LaPd4Zn (F-43m)

This crystal was modelled from LaPd4Zn (Cmmm; itself a constructed crystal) by relaxing it anew from a structure of space group F-43m.

Method
The geometry is from r2SCAN (VASP, 450 eV cutoff) under symmetry constraints. Single-point runs followed with the hybrid HSE06 (VASP) and RPA@r2SCAN (VASP). Values from PBEsol (Quantum ESPRESSO) follow a separate relaxation.

Computing times, on virtual CPUs of a shared Intel Xeon server
Method | k-points | One run
r2SCAN (VASP) | 8×8×8 | not given
r2SCAN (GPAW) | 8×8×8 | 2.7 min on 6 CPUs
PBEsol (Quantum ESPRESSO) | 8×8×8 | not given
SCAN (GPAW) | 8×8×8 | 4.7 min on 2 CPUs
HSE06 (VASP) | 8×8×8 | not given
RPA@r2SCAN (VASP) | n/a | not given
One run is the wall time to compute the 6-atom cell from scratch, at fixed geometry with those k-points, plus any analysis of its bands, orbitals and charges, which differs between methods. HSE06 (VASP) takes its exact exchange from every second k-point along each axis. The RPA's time for a cell covers about twenty starts of its program, on the primitive cell and several k-meshes, which count as one run.

The RPA's numerical error is about 5 meV per atom in a crystal with a clear gap and 15 in one without, or at times three times that, so it doesn't resolve smaller differences. HSE06 tends to make a metal's bands too wide and its moments too large, so a GGA is often nearer to measurement. The density of states is a broadened average over interpolated bands, and can be 20% or more from the value at the Fermi level itself.

Properties
Formation energy (eV/atom): r2SCAN gives −0.630, PBEsol gives −0.587, RPA@r2SCAN gives −0.637
Volume per atom (Å³): r2SCAN gives 18.20, PBEsol gives 17.67
Density of states at E_F (states/eV per atom): r2SCAN gives 0.38, HSE06 gives 0.30, PBEsol gives 0.39

It has no band gap in r2SCAN, and the states at the Fermi level are mainly Pd d. It has none in HSE06 either.

Stability
At 0 K, the machine-learned potential SevenNet-0 finds it unstable, with imaginary vibration at the zone centre (down to 34i cm⁻¹). In r2SCAN another structure, of space group Cmmm, lies 128 meV/atom lower. In RPA@r2SCAN (VASP), at the r2SCAN geometry, another structure, of space group Cmmm, lies 97 meV/atom lower.

Structure
The crystal is cubic (F-43m). Its primitive cell in JSON:
{"lattice_angstrom": [[0.0, 3.7934, 3.7934], [3.7934, 0.0, 3.7934], [3.7934, 3.7934, 0.0]], "species": ["Zn", "Pd", "Pd", "Pd", "Pd", "La"], "fractional": [[0.75, 0.75, 0.75], [0.3759, 0.8724, 0.3759], [0.3759, 0.3759, 0.8724], [0.3759, 0.3759, 0.3759], [0.8724, 0.3759, 0.3759], [0.0, 0.0, 0.0]]}